Relaxed structures: Mg2GaAl3O8

A uniaxial stress strained Mg2GaAl3O8 along [010]. Positive strain is tensile. Indices refer to the conventional cell of the ordered crystal (Cm). On the hexagonal axes of the simpler crystal in which Al and Ga aren't told apart, [010] is of the type <11-20>. The atoms and the rest of the lattice relaxed, so that the only stress is the imposed one.

Mg2GaAl3O8 (Cm), -2.4% uniaxial strain along [010], relaxed in PBEsol (VASP):
{"group": "Cm", "cell": {"a": 16.913, "b": 3.038, "c": 5.473, "beta": 95.58}, "sites": [["Al", "2a", 0.0064, 0, 0.0047], ["Al", "2a", 0.0066, 0.5, 0.5024], ["Al", "2a", 0.1778, 0, 0.3953], ["Ga", "2a", 0.1781, 0.5, 0.8921], ["Mg", "2a", 0.3336, 0.5, 0.6079], ["Mg", "2a", 0.3338, 0, 0.1128], ["O", "2a", 0.059, 0.5, 0.8536], ["O", "2a", 0.0617, 0, 0.3566], ["O", "2a", 0.1771, 0.5, 0.5572], ["O", "2a", 0.1772, 0, 0.0747], ["O", "2a", 0.2916, 0, 0.4258], ["O", "2a", 0.2956, 0.5, 0.925], ["O", "2a", 0.4505, 0.5, 0.6435], ["O", "2a", 0.451, 0, 0.1484]]}

Mg2GaAl3O8 (Cm), -1.2% uniaxial strain along [010], relaxed in PBEsol (VASP):
{"group": "Cm", "cell": {"a": 16.895, "b": 3.076, "c": 5.433, "beta": 95.84}, "sites": [["Al", "2a", 0.0063, 0, 0.0041], ["Al", "2a", 0.0066, 0.5, 0.5018], ["Al", "2a", 0.1777, 0, 0.3946], ["Ga", "2a", 0.178, 0.5, 0.8914], ["Mg", "2a", 0.3335, 0.5, 0.6084], ["Mg", "2a", 0.3336, 0, 0.1133], ["O", "2a", 0.059, 0.5, 0.8529], ["O", "2a", 0.0616, 0, 0.3556], ["O", "2a", 0.1771, 0.5, 0.5535], ["O", "2a", 0.1774, 0, 0.0713], ["O", "2a", 0.2917, 0, 0.4289], ["O", "2a", 0.2957, 0.5, 0.928], ["O", "2a", 0.4506, 0.5, 0.6459], ["O", "2a", 0.4511, 0, 0.1504]]}

Mg2GaAl3O8 (Cm), +1.2% uniaxial strain along [010], relaxed in PBEsol (VASP):
{"group": "Cm", "cell": {"a": 16.852, "b": 3.15, "c": 5.356, "beta": 96.36}, "sites": [["Al", "2a", 0.0061, 0, 0.0029], ["Al", "2a", 0.0066, 0.5, 0.5011], ["Al", "2a", 0.1777, 0, 0.3931], ["Ga", "2a", 0.178, 0.5, 0.89], ["Mg", "2a", 0.3331, 0, 0.1143], ["Mg", "2a", 0.3331, 0.5, 0.6093], ["O", "2a", 0.059, 0.5, 0.8518], ["O", "2a", 0.0616, 0, 0.3542], ["O", "2a", 0.1773, 0.5, 0.5457], ["O", "2a", 0.1778, 0, 0.0643], ["O", "2a", 0.2919, 0, 0.4353], ["O", "2a", 0.296, 0.5, 0.9341], ["O", "2a", 0.4508, 0.5, 0.6502], ["O", "2a", 0.4511, 0, 0.1537]]}

Mg2GaAl3O8 (Cm), +2.4% uniaxial strain along [010], relaxed in PBEsol (VASP):
{"group": "Cm", "cell": {"a": 16.827, "b": 3.188, "c": 5.319, "beta": 96.62}, "sites": [["Al", "2a", 0.006, 0, 0.0028], ["Al", "2a", 0.0066, 0.5, 0.501], ["Al", "2a", 0.1777, 0, 0.3923], ["Ga", "2a", 0.178, 0.5, 0.8892], ["Mg", "2a", 0.3327, 0, 0.1147], ["Mg", "2a", 0.3328, 0.5, 0.6097], ["O", "2a", 0.059, 0.5, 0.8514], ["O", "2a", 0.0616, 0, 0.3536], ["O", "2a", 0.1774, 0.5, 0.5417], ["O", "2a", 0.1781, 0, 0.0607], ["O", "2a", 0.2921, 0, 0.4385], ["O", "2a", 0.2962, 0.5, 0.9373], ["O", "2a", 0.4508, 0.5, 0.6519], ["O", "2a", 0.4511, 0, 0.1551]]}

Mg2GaAl3O8 (Cm), +2.4% uniaxial strain along [010], other dimensions held, relaxed in PBEsol (VASP):
{"group": "Cm", "cell": {"a": 16.876, "b": 3.188, "c": 5.393, "beta": 96.12}, "sites": [["Al", "2a", 0.0061, 0, 0.004], ["Al", "2a", 0.0066, 0.5, 0.5021], ["Al", "2a", 0.1776, 0, 0.3924], ["Ga", "2a", 0.1779, 0.5, 0.8895], ["Mg", "2a", 0.3324, 0, 0.1124], ["Mg", "2a", 0.3326, 0.5, 0.6077], ["O", "2a", 0.0591, 0.5, 0.852], ["O", "2a", 0.0616, 0, 0.3542], ["O", "2a", 0.1774, 0.5, 0.5444], ["O", "2a", 0.1782, 0, 0.0632], ["O", "2a", 0.2921, 0, 0.435], ["O", "2a", 0.2961, 0.5, 0.9336], ["O", "2a", 0.4511, 0.5, 0.6532], ["O", "2a", 0.4513, 0, 0.1564]]}
